Relaxed structures: PtMn

In PtMn, one Mn atom in 16 was replaced by Si, Pd or W. All runs used one cell of 32 atoms, in which the atoms and the lattice relaxed.

PtMn (P4/mmm), spin-polarized, not the ground state, relaxed in PBEsol:
{"group": "P4/mmm", "cell": {"a": 2.865, "c": 3.51}, "sites": [["Mn", "1a", 0, 0, 0], ["Pt", "1d", 0.5, 0.5, 0.5]]}

Si substituting for Mn in PtMn (P4/mmm), 1 in 16, spin-polarized, not the ground state, relaxed in PBEsol:
{"group": "I4/mmm", "cell": {"a": 8.088, "c": 14.026}, "sites": [["Mn", "2b", 0, 0, 0.5], ["Mn", "4c", 0, 0.5, 0], ["Mn", "4d", 0, 0.5, 0.25], ["Mn", "4e", 0, 0, 0.2509], ["Mn", "8f", 0.25, 0.25, 0.25], ["Mn", "8h", 0.248, 0.248, 0.5], ["Pt", "16n", 0, 0.2468, 0.1212], ["Pt", "16n", 0, 0.2505, 0.3755], ["Si", "2a", 0, 0, 0]]}

Si substituting for Mn in PtMn (P4/mmm), 1 in 16, spin-polarized, not the ground state, relaxed in r2SCAN:
{"group": "I4/mmm", "cell": {"a": 8.261, "c": 13.973}, "sites": [["Mn", "2b", 0, 0, 0.5], ["Mn", "4c", 0, 0.5, 0], ["Mn", "4d", 0, 0.5, 0.25], ["Mn", "4e", 0, 0, 0.2522], ["Mn", "8f", 0.25, 0.25, 0.25], ["Mn", "8h", 0.2477, 0.2477, 0.5], ["Pt", "16n", 0, 0.2452, 0.1207], ["Pt", "16n", 0, 0.2508, 0.3753], ["Si", "2a", 0, 0, 0]]}

Pd substituting for Mn in PtMn (P4/mmm), 1 in 16, spin-polarized, not the ground state, relaxed in PBEsol:
{"group": "I4/mmm", "cell": {"a": 8.062, "c": 14.163}, "sites": [["Mn", "2b", 0, 0, 0.5], ["Mn", "4c", 0, 0.5, 0], ["Mn", "4d", 0, 0.5, 0.25], ["Mn", "4e", 0, 0, 0.2537], ["Mn", "8f", 0.25, 0.25, 0.25], ["Mn", "8h", 0.2417, 0.2417, 0], ["Pd", "2a", 0, 0, 0], ["Pt", "16n", 0, 0.2497, 0.3773], ["Pt", "16n", 0, 0.2521, 0.1296]]}

Pd substituting for Mn in PtMn (P4/mmm), 1 in 16, spin-polarized, not the ground state, relaxed in r2SCAN:
{"group": "I4/mmm", "cell": {"a": 8.309, "c": 13.934}, "sites": [["Mn", "2b", 0, 0, 0.5], ["Mn", "4c", 0, 0.5, 0], ["Mn", "4d", 0, 0.5, 0.25], ["Mn", "4e", 0, 0, 0.2534], ["Mn", "8f", 0.25, 0.25, 0.25], ["Mn", "8h", 0.242, 0.242, 0], ["Pd", "2a", 0, 0, 0], ["Pt", "16n", 0, 0.25, 0.3772], ["Pt", "16n", 0, 0.2511, 0.13]]}

W substituting for Mn in PtMn (P4/mmm), 1 in 16, spin-polarized, not the ground state, relaxed in PBEsol:
{"group": "I4/mmm", "cell": {"a": 7.94, "c": 14.499}, "sites": [["Mn", "2b", 0, 0, 0.5], ["Mn", "4c", 0, 0.5, 0], ["Mn", "4d", 0, 0.5, 0.25], ["Mn", "4e", 0, 0, 0.2543], ["Mn", "8f", 0.25, 0.25, 0.25], ["Mn", "8h", 0.2412, 0.2412, 0], ["Pt", "16n", 0, 0.2499, 0.1277], ["Pt", "16n", 0, 0.2506, 0.3772], ["W", "2a", 0, 0, 0]]}

W substituting for Mn in PtMn (P4/mmm), 1 in 16, spin-polarized, not the ground state, relaxed in r2SCAN:
{"group": "I4/mmm", "cell": {"a": 8.203, "c": 14.298}, "sites": [["Mn", "2b", 0, 0, 0.5], ["Mn", "4c", 0, 0.5, 0], ["Mn", "4d", 0, 0.5, 0.25], ["Mn", "4e", 0, 0, 0.2548], ["Mn", "8f", 0.25, 0.25, 0.25], ["Mn", "8h", 0.2462, 0.2462, 0], ["Pt", "16n", 0, 0.2478, 0.1264], ["Pt", "16n", 0, 0.2515, 0.3762], ["W", "2a", 0, 0, 0]]}
